Relaxed structures from a DFT study of Si on O's site in ZnInGaO4 (R3m)

They can include metastable forms and reference structures, such as a clean host or a free molecule. Learned potentials proposed many of the starting structures, and made any amorphous part.

A periodic cell (Ga9In9O35SiZn9, charge -2), relaxed in r2SCAN:
63
Lattice="-4.966 -8.6013 0 4.966 -8.6013 0 -1.6553 -4.7785 8.5883" pbc="T T T"
Zn -4.954 -8.605 0.005
Zn -0.026 -5.716 0.004
Zn -0.003 -11.46 0.445
O -0.011 -15.275 0.546
O -3.27 -9.577 0.544
O 3.294 -9.552 0.546
O -1.67 -6.739 0.529
O 1.677 -6.699 0.527
O 0.037 -3.781 0.529
O -1.801 -12.515 0.706
O 1.762 -12.483 0.655
O 0.008 -9.379 0.707
O -0.033 -5.711 2.34
O 0.02 -17.212 2.418
Ga 0.033 -15.294 2.497
O 1.686 -14.352 2.457
O 0.002 -11.467 2.473
O 3.342 -11.482 2.458
Ga -3.31 -9.554 2.512
Ga 3.332 -9.581 2.498
Ga -1.656 -6.691 2.497
Ga 1.636 -6.676 2.46
Ga 0.003 -3.816 2.497
O -1.641 -14.373 2.599
Ga -1.704 -12.457 2.583
Ga 1.721 -12.46 2.569
O -3.329 -11.441 2.602
Ga 0.007 -9.495 2.584
O -1.684 -8.594 2.605
O 1.698 -8.591 2.596
O 1.483 -6.588 4.333
O -1.605 -18.292 4.376
O 0.141 -15.266 4.376
O -4.998 -12.453 4.431
O -1.644 -6.643 4.432
O -1.631 -12.38 4.48
O 1.654 -12.422 4.456
O -0.022 -9.597 4.481
O -3.326 -9.546 4.484
In -1.665 -14.302 5.396
In 1.622 -8.608 5.399
In -3.338 -11.463 5.52
In -1.671 -8.577 5.518
In 0.04 -17.225 5.557
In 1.665 -14.336 5.553
In 0.004 -11.469 5.621
In 3.319 -11.474 5.552
In -0.019 -5.72 5.566
O -3.387 -13.29 6.573
O 0.067 -13.324 6.6
O -4.941 -10.638 6.62
O 1.643 -10.598 6.6
O -1.674 -10.498 6.611
O -3.187 -7.6 6.619
O -0.118 -7.617 6.575
O -1.668 -4.768 6.629
Si -1.711 -16.213 6.895
Zn -3.28 -13.405 8.493
Zn -0.009 -13.396 8.529
Zn 1.668 -10.49 8.528
Zn 0.041 -7.655 8.495
Zn -4.959 -10.503 8.553
Zn -3.313 -7.653 8.552

A periodic cell (Ga9In9O35SiZn9), relaxed in r2SCAN:
63
Lattice="-4.966 -8.6013 0 4.966 -8.6013 0 -1.6553 -4.7785 8.5883" pbc="T T T"
Zn -1.663 -14.333 0.036
Zn 1.649 -8.595 0.037
Zn -0.751 -11.036 0.231
O 0.013 -15.32 0.547
O 3.341 -9.553 0.547
O -3.303 -9.563 0.557
O 1.655 -6.689 0.592
O -1.652 -6.61 0.562
O -0.068 -3.865 0.561
O -1.92 -12.471 0.69
O -0.093 -9.307 0.688
O 1.666 -14.175 2.291
O 3.177 -11.554 2.292
O -0.046 -11.442 2.407
Ga 0.038 -15.247 2.477
O -1.638 -14.354 2.494
Ga -3.298 -9.564 2.499
Ga 3.291 -9.611 2.477
O 1.679 -8.606 2.494
Ga -1.655 -6.628 2.513
Ga -0.053 -3.852 2.513
O 0.006 -17.207 2.614
Ga -1.739 -12.46 2.618
O -3.383 -11.461 2.576
Ga -0.012 -9.467 2.616
O -1.697 -8.542 2.573
Ga 1.701 -6.715 2.567
O 0.055 -5.765 2.568
Ga 1.566 -12.372 2.708
O 0.144 -15.162 4.364
O -5.011 -12.448 4.432
O 3.269 -9.747 4.364
O -3.207 -9.616 4.442
O -1.656 -6.639 4.432
O -1.621 -12.469 4.516
O 1.647 -12.42 4.545
O 0.054 -9.568 4.513
O -3.182 -15.367 4.55
In 0.066 -17.24 5.146
In -3.298 -11.508 5.531
In -1.614 -8.593 5.531
In 0.056 -5.765 5.482
In 1.702 -14.346 5.625
In 0.001 -11.47 5.626
In 3.344 -11.504 5.626
In -1.541 -14.365 5.702
In 1.736 -8.688 5.692
O -3.315 -13.38 6.597
O -4.902 -10.651 6.584
O -1.652 -10.514 6.605
O -3.158 -7.63 6.584
O 0.002 -7.642 6.596
O -1.581 -4.821 6.611
O 0.107 -13.313 6.68
O 1.651 -10.637 6.679
Si -1.14 -16.551 7.15
Zn -0.007 -19.09 8.528
O -0.228 -17.069 8.523
Zn 1.631 -16.252 8.527
Zn -3.398 -13.23 8.531
Zn -0.173 -7.646 8.53
Zn -1.656 -4.779 8.54
Zn -1.613 -10.537 8.554

A periodic cell (Ga9In9O35SiZn9, charge +2), relaxed in r2SCAN:
63
Lattice="-4.966 -8.6013 0 4.966 -8.6013 0 -1.6553 -4.7785 8.5883" pbc="T T T"
Zn 1.624 -2.903 0.04
Zn 1.854 -8.581 0.211
Zn -1.812 -8.537 0.242
O 0.01 -15.362 0.497
O -1.659 -12.502 0.541
O 1.598 -12.446 0.513
O 3.39 -9.66 0.581
O -3.347 -9.606 0.591
O 1.645 -6.658 0.559
O -1.669 -6.65 0.597
O -0.038 -3.842 0.556
O 1.587 -8.712 2.307
Ga 0.09 -15.397 2.394
Ga -1.633 -12.361 2.436
O 0.009 -11.37 2.433
O -1.559 -8.669 2.394
Ga 1.549 -6.757 2.444
O 0.001 -17.279 2.497
O 1.653 -14.336 2.468
Ga 1.605 -12.435 2.489
O -3.33 -11.501 2.483
Ga 3.328 -9.637 2.545
O -0.029 -5.74 2.509
Ga -0.014 -3.854 2.516
O -1.64 -14.409 2.561
O 3.282 -11.543 2.599
Ga -3.312 -9.602 2.555
Ga -1.664 -6.686 2.551
Ga 0.021 -9.572 2.84
O 0.185 -15.455 4.363
O -1.616 -12.352 4.377
O 1.483 -6.9 4.363
O -1.684 -18.161 4.467
O -4.891 -12.502 4.5
O 1.551 -12.496 4.479
O -3.249 -9.546 4.468
O -1.668 -6.764 4.46
In -1.656 -14.512 4.685
O 0.074 -9.504 4.665
In 1.655 -14.375 5.514
In -3.28 -11.45 5.498
In 3.305 -11.526 5.488
In -0.008 -5.789 5.503
In -0.002 -17.276 5.558
In -0.009 -11.453 5.58
In -1.651 -8.589 5.655
In 1.794 -8.6 5.876
O 1.671 -10.667 6.62
O -4.954 -10.585 6.564
O -1.671 -10.515 6.617
O -3.376 -7.629 6.613
O -1.663 -4.835 6.556
O -0.007 -7.579 6.67
O -3.148 -13.211 6.829
O -0.154 -13.244 6.837
Si -1.665 -13.99 6.996
Zn -1.687 -16.59 8.185
O -1.668 -14.485 8.546
Zn 1.672 -10.581 8.547
Zn -4.963 -10.529 8.527
Zn -1.641 -4.856 8.514
Zn -1.689 -10.51 8.57
Zn -3.348 -7.714 8.571

A periodic cell (Ga9In9O35SiZn9, charge -1, atomic moments summing to 0.6 μB), relaxed in r2SCAN:
63
Lattice="-4.966 -8.6013 0 4.966 -8.6013 0 -1.6553 -4.7785 8.5883" pbc="T T T"
Zn -4.954 -8.605 0.009
Zn -0.001 -5.731 0.018
O -0.008 -15.273 0.542
Zn -0.011 -11.458 0.454
O -3.277 -9.573 0.543
O 3.293 -9.558 0.539
O -1.666 -6.711 0.536
O 0.016 -3.799 0.534
O 1.729 -12.467 0.643
O 1.693 -6.707 0.555
O -1.793 -12.519 0.704
O 0.015 -9.382 0.706
O 0.018 -17.211 2.438
O -0.015 -5.722 2.391
Ga 0.037 -15.293 2.484
O 1.685 -14.345 2.473
O -0.005 -11.463 2.482
O 3.335 -11.487 2.468
Ga -3.305 -9.557 2.506
Ga 3.332 -9.587 2.479
Ga -1.653 -6.686 2.511
Ga 1.652 -6.685 2.488
Ga 0 -3.822 2.51
O -1.632 -14.366 2.64
Ga 1.707 -12.452 2.573
Ga -1.711 -12.447 2.586
O -3.339 -11.446 2.579
Ga -0.006 -9.493 2.585
O -1.687 -8.582 2.581
O 1.698 -8.602 2.637
O -1.58 -18.281 4.381
O 0.142 -15.297 4.386
O 1.52 -6.612 4.385
O -4.985 -12.445 4.458
O -1.642 -12.356 4.485
O 1.654 -12.422 4.465
O -3.298 -9.562 4.472
O -0.049 -9.598 4.483
O -1.644 -6.66 4.461
In 0.027 -17.22 5.433
In -1.633 -14.27 5.366
In 1.618 -8.651 5.356
In 1.672 -14.334 5.56
In -3.34 -11.454 5.557
In 0.002 -11.464 5.622
In 3.319 -11.484 5.56
In -1.677 -8.578 5.557
In -0.01 -5.726 5.58
O -3.366 -13.302 6.594
O 0.065 -13.326 6.594
O 1.647 -10.584 6.592
O -4.965 -10.524 6.606
O -1.674 -10.497 6.627
O -3.299 -7.639 6.607
O -0.08 -7.634 6.593
O -1.661 -4.774 6.635
Si -1.765 -16.172 6.9
Zn -3.287 -13.383 8.531
Zn -0.009 -13.392 8.528
Zn 1.665 -10.494 8.527
Zn 0.018 -7.66 8.532
Zn -4.954 -10.496 8.561
Zn -3.318 -7.665 8.562

A periodic cell (Ga9In9O35SiZn9, charge +1, atomic moments summing to 0.5 μB), relaxed in r2SCAN:
63
Lattice="-4.966 -8.6013 0 4.966 -8.6013 0 -1.6553 -4.7785 8.5883" pbc="T T T"
Zn -1.662 -14.326 0.03
Zn 1.644 -8.6 0.031
Zn -0.744 -11.041 0.179
O -0.003 -15.317 0.561
O -3.313 -9.557 0.55
O 3.331 -9.541 0.561
O 1.664 -6.695 0.567
O -1.644 -6.623 0.571
O -0.053 -3.866 0.571
O -1.916 -12.465 0.665
O -0.095 -9.315 0.663
O 1.658 -14.194 2.337
O 3.19 -11.539 2.339
O -0.03 -11.452 2.378
Ga 0.022 -15.243 2.491
O -1.65 -14.34 2.514
Ga -3.301 -9.563 2.495
Ga 3.28 -9.598 2.491
O 1.66 -8.602 2.515
Ga 1.695 -6.712 2.531
Ga -1.651 -6.639 2.52
Ga -0.042 -3.85 2.52
O -0.001 -17.202 2.647
Ga -1.733 -12.437 2.586
O -3.379 -11.455 2.567
Ga -0.028 -9.485 2.584
O -1.701 -8.548 2.564
O 0.057 -5.766 2.574
Ga 1.575 -12.377 2.716
O 0.093 -15.16 4.402
O -5.005 -12.446 4.443
O 3.243 -9.702 4.403
O -3.204 -9.619 4.446
O -1.655 -6.647 4.443
O -3.169 -15.373 4.549
O -1.619 -12.424 4.491
O 0.015 -9.591 4.489
O 1.633 -12.411 4.568
In 0.083 -17.25 5.137
In -3.302 -11.5 5.539
In -1.624 -8.594 5.539
In 0.039 -5.756 5.491
In -1.574 -14.316 5.571
In 1.701 -14.345 5.624
In 3.342 -11.502 5.625
In 1.676 -8.683 5.563
In -0.001 -11.469 5.651
O -3.286 -13.408 6.583
O -4.915 -10.66 6.599
O -1.65 -10.515 6.613
O 0.039 -7.653 6.582
O -3.157 -7.614 6.599
O -1.599 -4.811 6.618
O 0.035 -13.375 6.66
O 1.668 -10.543 6.659
Si -1.018 -16.621 7.239
Zn 3.305 -13.377 8.549
Zn -3.398 -13.237 8.527
Zn -4.964 -10.545 8.548
Zn -3.282 -7.63 8.548
Zn -0.168 -7.642 8.526
O -0.137 -17.121 8.581
Zn -1.619 -10.534 8.563

A periodic cell (Ga9In9O35SiZn9, charge +3, atomic moments summing to 0.7 μB), relaxed in r2SCAN:
63
Lattice="-4.966 -8.6013 0 4.966 -8.6013 0 -1.6553 -4.7785 8.5883" pbc="T T T"
Zn -4.892 -8.53 0.019
Zn 3.28 -5.869 0.049
Zn -0.051 -5.685 0.02
Zn 1.485 -2.816 0.048
O 1.551 -12.031 0.212
O 0.041 -15.214 0.539
O 0.07 -9.662 0.53
O -3.281 -9.548 0.527
O 1.6 -6.741 0.546
O -1.714 -6.62 0.536
O -1.947 -12.584 0.588
O 3.35 -9.464 0.556
O -0.079 -3.8 0.603
O 1.678 -14.197 2.439
O -0.001 -11.542 2.438
O -1.59 -8.579 2.375
O 0.072 -17.161 2.506
Ga 0.049 -15.247 2.495
Ga -1.679 -12.434 2.497
O -3.325 -11.458 2.544
O 3.239 -11.451 2.503
Ga -3.249 -9.551 2.497
Ga -0.041 -9.647 2.478
Ga 3.377 -9.536 2.478
Ga -1.634 -6.651 2.502
Ga 1.645 -6.675 2.484
O 0.024 -5.711 2.482
O -1.645 -14.362 2.569
O 1.632 -8.637 2.628
Ga -0.024 -3.802 2.575
Ga 1.627 -12.359 2.748
O -0.096 -9.694 4.416
O -3.18 -9.563 4.43
O -1.526 -18.119 4.453
O -3.29 -15.257 4.457
O 0.05 -15.268 4.478
O -4.979 -12.403 4.517
O -1.581 -12.377 4.488
O -1.601 -6.695 4.452
O 1.639 -12.409 4.659
In 1.602 -8.669 4.969
In -1.66 -14.272 5.346
In 0.175 -17.218 5.403
In -3.278 -11.453 5.547
In 1.731 -14.384 5.585
In -1.57 -8.601 5.562
In 0.024 -5.718 5.597
In 0.017 -11.427 5.726
In 3.364 -11.422 5.659
O -3.237 -13.385 6.59
O -4.914 -10.405 6.604
O 1.763 -10.232 6.624
O -3.188 -7.684 6.568
O 0.19 -7.695 6.594
O -1.642 -4.774 6.645
O -1.656 -10.48 6.652
O -0.319 -14.656 7.03
Zn -2.889 -16.905 7.474
Si -1.086 -15.684 8.123
Zn 0.118 -13.28 8.462
Zn -3.206 -7.538 8.536
Zn -0.003 -18.937 8.579
Zn -3.336 -13.297 8.559

A periodic cell (Ga9In9O35SiZn9, charge +6), relaxed in r2SCAN:
63
Lattice="-4.966 -8.6013 0 4.966 -8.6013 0 -1.6553 -4.7785 8.5883" pbc="T T T"
Zn 3.266 -11.512 0.015
Zn 1.621 -2.984 0.043
Zn 0.058 -11.34 0.224
Zn 1.83 -8.632 0.172
Zn 0.103 -5.694 0.163
Zn -1.981 -8.831 0.394
O 0.066 -15.339 0.534
O 1.618 -12.489 0.502
O -1.596 -12.425 0.485
O -3.551 -9.726 0.645
O 3.355 -9.638 0.618
O 1.772 -6.704 0.563
O -0.059 -3.853 0.563
O 1.807 -14.451 2.348
O 0.057 -11.344 2.322
Ga -1.63 -12.411 2.4
O 1.573 -8.69 2.429
O -1.644 -8.639 2.401
O -0.045 -5.862 2.389
Ga 0.09 -15.351 2.451
Ga 1.686 -12.496 2.489
Ga 1.662 -6.761 2.493
Ga -0.061 -3.904 2.521
O -1.607 -14.378 2.625
O -3.356 -11.562 2.58
O 3.289 -11.497 2.613
Ga -3.387 -9.655 2.573
Ga 3.299 -9.602 2.571
O -0.013 -17.239 2.694
Ga -0.036 -9.549 2.781
Ga -1.617 -6.773 2.797
O -1.535 -12.293 4.293
O -3.334 -15.42 4.487
O 0.095 -15.316 4.518
O 1.598 -12.573 4.45
O -3.133 -9.56 4.475
O -0.041 -3.999 4.458
O -1.708 -18.073 4.559
O -0.115 -9.58 4.621
O -1.625 -6.8 4.625
In -1.634 -14.272 4.933
In -3.351 -11.509 5.219
In 0.109 -17.297 5.368
In 0.079 -11.521 5.505
In 3.315 -11.524 5.505
In 1.689 -14.395 5.625
In 1.568 -8.687 5.558
In 0.011 -5.793 5.642
In -1.669 -8.643 5.772
O -3.069 -13.39 6.381
O -4.912 -10.553 6.465
O 1.688 -10.559 6.577
O -3.387 -7.709 6.636
O -1.672 -4.81 6.613
O -0.414 -13.274 6.71
O -1.648 -11.062 6.724
O 0.052 -7.693 6.681
Si -1.94 -12.717 7.415
Zn -4.934 -10.562 8.428
Zn -3.213 -19.145 8.528
Zn 3.241 -13.394 8.548
O -2.981 -11.88 8.533
O -1.761 -14.129 8.554

A periodic cell (Ga9In9O35SiZn9, charge +5, atomic moments summing to 0.6 μB), relaxed in r2SCAN:
63
Lattice="-4.966 -8.6013 0 4.966 -8.6013 0 -1.6553 -4.7785 8.5883" pbc="T T T"
Zn -1.631 -14.359 0.026
Zn -4.925 -8.677 0.021
Zn -3.303 -5.743 0.027
Zn -0.03 -5.734 0.016
Zn -1.536 -2.899 0.034
Zn 0.228 -11.877 0.21
Zn -1.838 -8.532 0.24
Zn 1.888 -8.546 0.243
O 0.012 -9.632 0.305
O 0.015 -15.351 0.537
O -1.607 -12.448 0.543
O 1.658 -6.672 0.55
O 3.385 -9.651 0.613
O -3.322 -9.646 0.603
O -1.662 -6.675 0.59
O 0.028 -3.865 0.608
O 1.671 -14.218 2.344
O 0.166 -11.486 2.323
Ga 0.087 -15.36 2.439
Ga -1.635 -12.37 2.444
O -1.57 -8.668 2.422
O 1.641 -8.685 2.407
O 3.259 -11.561 2.514
Ga 1.589 -6.746 2.468
O 0.019 -17.257 2.561
O -1.639 -14.362 2.556
O -3.306 -11.518 2.559
Ga -3.292 -9.617 2.57
Ga 3.343 -9.621 2.604
Ga -1.649 -6.698 2.565
O -0.008 -5.761 2.578
Ga 0.018 -3.869 2.574
Ga 0.033 -9.605 2.708
Ga 1.681 -12.453 2.92
O 0.156 -15.336 4.417
O -1.535 -12.304 4.4
O 1.614 -6.825 4.426
O -3.245 -9.573 4.492
O -1.713 -6.753 4.478
O -1.657 -18.167 4.564
O -4.905 -12.474 4.582
O 0.03 -9.638 4.563
In -1.624 -14.338 4.716
O 1.587 -12.509 4.749
In 0.051 -17.242 5.506
In -3.268 -11.474 5.534
In -0.013 -5.817 5.509
In -1.638 -8.642 5.606
In 1.662 -8.641 5.63
In 1.69 -14.438 5.697
In -0.011 -11.479 5.744
In 3.36 -11.504 5.725
O 0.024 -7.664 6.613
O -1.602 -15.988 6.742
O -2.952 -13.635 6.667
O -1.681 -10.575 6.653
O -4.91 -10.496 6.663
O 1.679 -10.525 6.677
O -3.35 -7.72 6.686
O -1.607 -4.861 6.653
O -0.274 -13.628 6.753
Si -1.638 -14.422 7.287
Zn 0.005 -7.697 8.579

A periodic cell (Ga9In9O35SiZn9, charge -2), relaxed in r2SCAN:
63
Lattice="-4.966 -8.6013 0 4.966 -8.6013 0 -1.6553 -4.7785 8.5883" pbc="T T T"
Zn -0.027 -5.72 0.028
Si 1.712 -12.464 0.291
O 1.687 -6.708 0.513
O -0.029 -15.357 0.596
O -1.749 -12.43 0.592
O -3.322 -9.55 0.562
O -0.042 -9.478 0.591
O 3.352 -9.507 0.598
O -1.633 -6.81 0.573
O 0.118 -3.783 0.577
O -0.002 -5.734 2.373
O 0.021 -17.213 2.504
O -1.649 -14.329 2.531
Ga -1.663 -12.413 2.541
Ga 1.641 -12.41 2.546
Ga -0.013 -9.552 2.541
O 1.654 -8.608 2.526
Ga -1.653 -6.709 2.516
Ga 1.655 -6.688 2.482
Ga 0.022 -3.816 2.518
Ga -0.009 -15.324 2.568
O -3.297 -11.432 2.594
Ga -3.327 -9.545 2.578
Ga 3.337 -9.528 2.569
O -1.678 -8.627 2.593
O -0.109 -11.403 2.668
O 1.647 -14.461 2.781
O 3.423 -11.394 2.797
O -3.358 -15.263 4.417
O -4.894 -12.54 4.444
O -1.526 -6.69 4.445
O -1.627 -18.043 4.529
O -0.074 -15.371 4.53
O -1.661 -12.438 4.512
O 1.606 -12.394 4.471
O -3.36 -9.525 4.538
O 0.01 -9.542 4.512
In 1.661 -14.336 5.369
In 3.317 -11.467 5.359
In -1.675 -14.328 5.502
In -3.305 -11.474 5.488
In -1.646 -8.598 5.489
In 1.638 -8.584 5.504
In -0.003 -11.464 5.597
In 0.006 -5.738 5.584
In -0.025 -17.187 5.832
O -5 -10.697 6.48
O -3.169 -7.522 6.49
O -1.845 -16.134 6.56
O -3.315 -13.374 6.608
O 0.012 -13.397 6.588
O -1.667 -10.502 6.628
O 1.678 -10.511 6.586
O -0.006 -7.641 6.61
O -1.677 -4.761 6.557
Zn -4.961 -10.81 8.449
Zn -4.936 -16.204 8.548
Zn -1.835 -16.148 8.54
Zn -3.33 -13.428 8.547
Zn 3.3 -13.376 8.522
Zn -3.054 -7.513 8.461
Zn -3.258 -19.099 8.552
Zn 0.013 -13.435 8.554

A periodic cell (Ga9In9O35SiZn9), relaxed in r2SCAN:
63
Lattice="-4.966 -8.6013 0 4.966 -8.6013 0 -1.6553 -4.7785 8.5883" pbc="T T T"
Zn -3.249 -11.382 0.013
Zn -0.045 -5.639 0.037
Zn -0.05 -11.521 0.063
Zn -1.646 -8.563 0.065
Zn 3.02 -5.75 0.144
Si 2.135 -13.298 0.443
O 0.015 -9.578 0.52
O -3.331 -9.477 0.528
O -0.309 -15.479 0.602
O -1.713 -12.45 0.586
O 3.32 -9.664 0.575
O 1.474 -6.783 0.567
O -1.918 -6.203 0.622
O 0.117 -3.728 0.58
O -1.594 -8.517 2.317
O 0.031 -11.463 2.359
O -0.008 -5.715 2.426
Ga -0.098 -15.355 2.544
O -1.739 -14.32 2.495
O -3.228 -11.392 2.527
Ga 0.037 -9.562 2.517
Ga 3.334 -9.559 2.528
Ga -3.278 -9.495 2.514
O 1.67 -8.602 2.502
Ga 0.091 -3.789 2.508
O 0.015 -17.249 2.572
Ga 1.692 -12.522 2.573
Ga -1.625 -12.414 2.572
Ga 1.602 -6.702 2.596
Ga -1.662 -6.635 2.592
O 3.434 -11.433 2.803
O 1.58 -14.6 2.939
O -4.767 -12.535 4.435
O -1.684 -18.06 4.484
O -3.302 -15.274 4.532
O -0.185 -15.329 4.519
O -1.567 -12.407 4.507
O 1.585 -12.382 4.465
O 0.035 -9.593 4.481
O -3.196 -9.507 4.456
O -1.462 -6.721 4.493
In 3.383 -11.515 5.185
In 1.653 -14.36 5.341
In 0.033 -17.187 5.536
In -3.238 -11.443 5.507
In -1.643 -14.317 5.645
In -1.584 -8.582 5.567
In 1.697 -8.582 5.575
In 0.057 -5.712 5.638
In 0.061 -11.457 5.664
O -5.006 -10.594 6.361
O -3.235 -7.554 6.465
O -1.663 -4.739 6.495
O 0.076 -13.381 6.617
O 0.064 -7.648 6.648
O -1.636 -16.245 6.699
O -3.253 -13.298 6.707
O -1.61 -10.485 6.654
O 1.841 -10.49 6.711
Zn -1.274 -18.933 7.888
Zn -3.249 -7.659 8.428
Zn 3.25 -13.441 8.457
Zn 0.039 -13.45 8.574

A periodic cell (Ga9In9O35SiZn9, charge +2), relaxed in r2SCAN:
63
Lattice="-4.966 -8.6013 0 4.966 -8.6013 0 -1.6553 -4.7785 8.5883" pbc="T T T"
Zn 1.629 -8.647 0.045
Zn -0.058 -5.728 0.003
Zn -1.619 -14.302 0.056
Zn 1.66 -14.132 0.119
Zn -4.849 -8.509 0.06
O 1.647 -6.671 0.511
O 0.048 -15.243 0.599
O -1.611 -12.329 0.558
O -3.259 -9.588 0.566
O -0.169 -9.404 0.585
O 3.411 -9.444 0.577
O -1.711 -6.659 0.604
O 0.018 -3.774 0.563
Si 1.592 -11.841 0.778
O 0.37 -11.599 2.233
O 2.985 -11.599 2.226
O 0.017 -17.235 2.533
Ga -0.009 -15.333 2.55
O -1.649 -14.332 2.482
Ga -1.625 -12.434 2.487
O -3.3 -11.51 2.546
Ga -3.291 -9.591 2.521
Ga 0.009 -9.556 2.506
Ga 3.3 -9.562 2.515
O 1.654 -8.61 2.46
Ga 1.644 -6.683 2.46
O -0.012 -5.732 2.471
Ga -0.002 -3.847 2.504
O 1.66 -14.407 2.635
Ga -1.638 -6.73 2.554
O -1.65 -8.622 2.655
Ga 1.691 -12.659 3.107
O -3.332 -15.298 4.398
O -1.504 -12.362 4.396
O 0.034 -9.729 4.417
O 3.301 -9.698 4.421
O -0.134 -3.776 4.413
O 0.015 -15.31 4.495
O -3.334 -9.595 4.467
O -1.658 -6.663 4.503
O 1.662 -12.434 4.842
In -1.66 -14.317 5.404
In -1.622 -8.647 5.411
In 1.635 -8.649 5.417
In -0.02 -17.25 5.504
In -3.323 -11.477 5.474
In -0.003 -5.744 5.503
In 1.651 -14.404 5.711
In -0.027 -11.471 5.816
In 3.354 -11.461 5.802
O -1.718 -16.259 6.452
O -3.308 -13.365 6.512
O 0.011 -7.693 6.547
O -1.714 -10.496 6.62
O -3.271 -7.738 6.557
O -0.075 -13.458 6.671
O -4.92 -10.494 6.677
O 1.663 -10.441 6.686
O -1.597 -4.841 6.695
Zn -2.052 -15.857 8.25
Zn -2.914 -7.348 8.363
Zn -3.428 -13.232 8.478
Zn 0.015 -7.648 8.502

A periodic cell (Ga9In9O35SiZn9, charge +4), relaxed in r2SCAN:
63
Lattice="-4.966 -8.6013 0 4.966 -8.6013 0 -1.6553 -4.7785 8.5883" pbc="T T T"
Zn -4.926 -8.623 0.002
Zn 1.617 -8.565 0.063
Zn 3.26 -5.717 0.064
Zn -3.262 -5.905 0.214
Zn -1.466 -2.819 0.205
Zn -0.063 -11.432 0.272
O -0.014 -15.315 0.542
O 3.326 -9.531 0.541
O -1.677 -12.403 0.587
O -3.29 -9.57 0.556
O -0.028 -9.549 0.586
O -1.585 -6.722 0.618
O 1.615 -6.666 0.606
O 0.068 -3.872 0.619
O 1.681 -14.207 2.34
O 3.214 -11.554 2.335
O 0.107 -11.528 2.394
Ga -0.014 -15.203 2.458
O -1.675 -14.322 2.5
Ga -3.244 -9.595 2.459
Ga 3.228 -9.589 2.456
O 1.636 -8.589 2.499
O -0.012 -17.194 2.573
Ga -1.657 -12.428 2.564
O -3.309 -11.487 2.585
Ga 0.004 -9.551 2.563
O -1.637 -8.592 2.582
Ga -1.639 -6.693 2.594
Ga 1.651 -6.686 2.564
Ga 0.012 -3.835 2.594
O -0.002 -5.733 2.756
Ga 1.659 -12.423 2.883
O 0.069 -15.141 4.404
O 3.214 -9.694 4.401
O -3.254 -9.587 4.447
O -1.569 -12.395 4.483
O 0.019 -9.644 4.482
O -3.206 -15.35 4.554
O -5.023 -12.29 4.562
O -1.8 -6.707 4.562
In -0.045 -17.178 4.749
O 1.661 -12.427 4.686
In -1.631 -14.293 5.542
In -3.263 -11.474 5.496
In -1.624 -8.638 5.495
In 1.633 -8.643 5.542
In -0.001 -5.733 5.503
In 1.637 -14.34 5.728
In -0.008 -11.462 5.709
In 3.306 -11.45 5.727
O -1.338 -16.431 6.581
O -3.313 -13.353 6.576
O -1.711 -10.479 6.618
O -0.022 -7.655 6.575
O -0.035 -13.418 6.686
O 1.673 -10.462 6.687
O -1.622 -4.797 6.653
O -0.019 -18.729 6.755
O 1.311 -16.419 6.767
Si -0.063 -17.168 7.402
Zn -3.299 -13.382 8.541
Zn 0.009 -7.655 8.54
Zn -1.648 -10.52 8.569

A periodic cell (Ga9In9O35SiZn9, charge -1, atomic moments summing to 0.6 μB), relaxed in r2SCAN:
63
Lattice="-4.966 -8.6013 0 4.966 -8.6013 0 -1.6553 -4.7785 8.5883" pbc="T T T"
Zn -0.038 -5.714 0.034
Si 1.665 -12.435 0.324
O 1.665 -6.696 0.523
O -0.059 -15.381 0.605
O -1.75 -12.444 0.573
O -3.308 -9.559 0.552
O -0.03 -9.466 0.572
O 3.357 -9.463 0.608
O -1.701 -6.729 0.565
O 0.009 -3.764 0.567
O 0 -5.734 2.376
O 0.038 -17.222 2.529
O -1.649 -14.333 2.531
Ga -1.66 -12.424 2.547
O -3.297 -11.453 2.549
O -0.093 -11.413 2.535
Ga -0.002 -9.55 2.547
O -1.661 -8.617 2.549
O 1.657 -8.606 2.529
Ga -1.652 -6.705 2.526
Ga 1.656 -6.689 2.501
Ga 0.018 -3.817 2.527
Ga -0.008 -15.332 2.57
Ga 1.665 -12.425 2.588
Ga -3.309 -9.556 2.564
Ga 3.344 -9.525 2.572
O 1.65 -14.459 2.785
O 3.421 -11.397 2.793
O -3.338 -15.276 4.441
O -1.624 -18.056 4.526
O -0.067 -15.367 4.526
O -4.88 -12.539 4.454
O -1.625 -12.429 4.505
O 1.603 -12.392 4.486
O -3.315 -9.553 4.518
O 0.019 -9.578 4.505
O -1.517 -6.704 4.455
In 1.672 -14.349 5.373
In 3.332 -11.474 5.367
In -1.657 -14.335 5.51
In -3.284 -11.489 5.496
In -1.625 -8.611 5.498
In 1.654 -8.598 5.512
In 0.01 -11.471 5.638
In 0.024 -5.746 5.591
In 0.002 -17.201 5.74
O -4.972 -10.669 6.482
O -3.178 -7.559 6.49
O -1.782 -16.171 6.586
O -3.289 -13.383 6.62
O 0.028 -13.411 6.597
O -1.661 -10.508 6.641
O 1.699 -10.519 6.597
O 0.015 -7.659 6.622
O -1.665 -4.769 6.554
Zn -5.06 -10.786 8.435
Zn -3.125 -7.432 8.446
Zn -1.96 -16.072 8.517
Zn -1.644 -4.787 8.517
Zn -3.28 -19.12 8.56
Zn -3.334 -13.369 8.569
Zn 0.019 -13.404 8.56
Zn -0.023 -7.631 8.57
